Relaxed structures: VWSi4

Films of VWSi4 with (110) faces were cut to different thicknesses. Each has the bulk's composition, and bare surfaces. Indices refer to the conventional cell of the ordered crystal (C2/m). On the tetragonal axes of the simpler crystal in which V and W aren't told apart, (110) is of the type {101}. The in-plane lattice was held at the bulk's, and all atoms relaxed.

The (110) surface of VWSi4 (C2/m), 5.9 Å film, relaxed in PBE (GPAW):
12
Lattice="6.3661 0 0 -1.5903 4.2395 0 0 0 17.952" pbc="T T F"
Si 4.832 0.512 6.638
Si 1.539 0.557 6.638
W 1.587 2.991 7.544
V 4.784 2.959 7.522
Si 3.206 1.231 8.448
Si -0.021 1.227 8.475
Si -0.02 3.627 9.504
Si 3.206 3.631 9.477
W 1.599 1.866 10.408
V 4.767 1.899 10.43
Si 3.237 0.061 11.314
Si 6.31 0.106 11.314

The (110) surface of VWSi4 (C2/m), 8.9 Å film, relaxed in PBE (GPAW):
18
Lattice="6.3661 0 0 -1.5903 4.2395 0 0 0 20.9148" pbc="T T F"
Si 1.54 0.544 6.638
Si 4.829 0.505 6.619
V 4.776 2.972 7.54
W 1.595 2.995 7.559
Si 3.219 1.231 8.437
Si -0.035 1.225 8.455
Si -0.022 3.631 9.459
Si 3.206 3.644 9.464
W 1.593 1.825 10.457
V 4.776 1.825 10.457
Si 3.207 0.02 11.456
Si 6.346 0.006 11.451
Si -0.033 2.42 12.478
Si 3.22 2.425 12.459
W 1.591 0.656 13.356
V 4.775 0.678 13.374
Si 1.645 3.106 14.276
Si 4.723 3.145 14.296

The (110) surface of VWSi4 (C2/m), 11.9 Å film, relaxed in PBE (GPAW):
24
Lattice="6.3661 0 0 -1.5903 4.2395 0 0 0 23.8776" pbc="T T F"
Si 1.539 0.546 6.637
Si 4.825 0.506 6.613
V 4.777 2.971 7.533
W 1.593 2.993 7.559
Si 3.22 1.227 8.438
Si -0.038 1.222 8.454
Si -0.022 3.629 9.459
Si 3.207 3.639 9.462
W 1.591 1.823 10.467
V 4.777 1.825 10.459
Si 6.333 0.01 11.446
Si 3.22 0.023 11.453
Si -0.035 2.42 12.425
Si 3.219 2.433 12.431
W 1.594 0.62 13.41
V 4.775 0.618 13.419
Si 4.754 3.044 14.415
Si 1.617 3.054 14.418
Si -0.035 1.216 15.44
Si 3.224 1.221 15.424
W 0.002 3.69 16.318
V 3.184 3.712 16.345
Si 1.646 1.897 17.24
Si 4.726 1.938 17.265
